Relaxed structures: SrZnOTe

In SrZnOTe, a fraction x of the Zn atoms was replaced by Cd. Every composition used one cell of 8 atoms with 2 of these sites, and the atoms and the lattice relaxed.

Sr2ZnCdO2Te2 (Cm), relaxed in PBEsol:
{"group": "Cm", "cell": {"a": 14.013, "b": 4.264, "c": 6.517, "beta": 92.41}, "sites": [["Cd", "2a", 0.0445, 0.5, 0.3619], ["O", "2a", 0.067, 0.5, 0.0291], ["O", "2a", 0.4286, 0, 0.5728], ["Sr", "2a", 0.1468, 0, 0.9961], ["Sr", "2a", 0.351, 0.5, 0.5166], ["Te", "2a", 0.1623, 0, 0.5001], ["Te", "2a", 0.3514, 0.5, 0.0159], ["Zn", "2a", 0.4483, 0, 0.8701]]}

SrCdOTe (Cmc21), relaxed in PBEsol:
{"group": "Cmc2_1", "cell": {"a": 4.29, "b": 14.463, "c": 6.621}, "sites": [["Cd", "4a", 0, 0.4485, 0.6283], ["O", "4a", 0, 0.4255, 0.9561], ["Sr", "4a", 0, 0.1498, 0.4944], ["Te", "4a", 0, 0.1615, 0.99]]}

SrCdOTe (Cmc21), relaxed in r2SCAN:
{"group": "Cmc2_1", "cell": {"a": 4.337, "b": 14.51, "c": 6.704}, "sites": [["Cd", "4a", 0, 0.4536, 0.6353], ["O", "4a", 0, 0.4231, 0.9557], ["Sr", "4a", 0, 0.1535, 0.4911], ["Te", "4a", 0, 0.1557, 0.9866]]}
